Sb2PF (P3m1)

This crystal was modelled from Sb2PCl (P3m1; itself made from BiTe by substitution) by replacing Cl by F.

We optimised the atoms and lattice with plane-wave r2SCAN+D3(BJ), keeping the symmetry. For comparison we relaxed it with PBE+D3(BJ).

Computing times, on virtual CPUs of a shared Intel Xeon (Granite Rapids) server
Method | k-points | One run
r2SCAN+D3(BJ) | 10×10×2 | 4.1 min on 1 CPU
PBE+D3(BJ) | 10×10×2 | 2.4 min on 1 CPU
One run is the wall time to compute the 12-atom cell from scratch, at fixed geometry with those k-points, plus any analysis of its bands, orbitals and charges, which differs between methods.

An atom moved by 1.6 Å as the cell relaxed, so its bonds may not be those that it was built with. The cell's proportions changed by 39% as it relaxed. A machine-learned potential finds that this structure, once disturbed, distorts and gains at least 54 meV per atom. The density of states is a broadened average over interpolated bands, and can be 20% or more from the value at the Fermi level itself. The formation energy's elemental references include orthorhombic P.

Property | Method and value
Formation energy (eV/atom) | r2SCAN+D3(BJ) gives −0.640, PBE+D3(BJ) gives −0.614
Volume per atom (Å³) | r2SCAN+D3(BJ) gives 20.82, PBE+D3(BJ) gives 20.44
Density of states within 0.4 eV of E_F (states/eV per atom) | r2SCAN+D3(BJ) gives 0.17, PBE+D3(BJ) gives 0.22

It has no band gap in r2SCAN+D3(BJ), and the states at the Fermi level are mainly Sb p and P p.

The crystal is trigonal, P3m1 (No. 156), with a = 3.996 Å, c = 18.059 Å. Its sites are P 1a (0, 0, 0.6662), 1a (0, 0, 0.3341), 1b (1/3, 2/3, 0.8513); F 1b (1/3, 2/3, 0.0576), 1c (2/3, 1/3, 0.9707), 1c (2/3, 1/3, 0.1174); Sb 1b (1/3, 2/3, 0.2615), 1c (2/3, 1/3, 0.7379), 1a (0, 0, 0.9202), 1a (0, 0, 0.0824), 1c (2/3, 1/3, 0.4548), 1b (1/3, 2/3, 0.5461).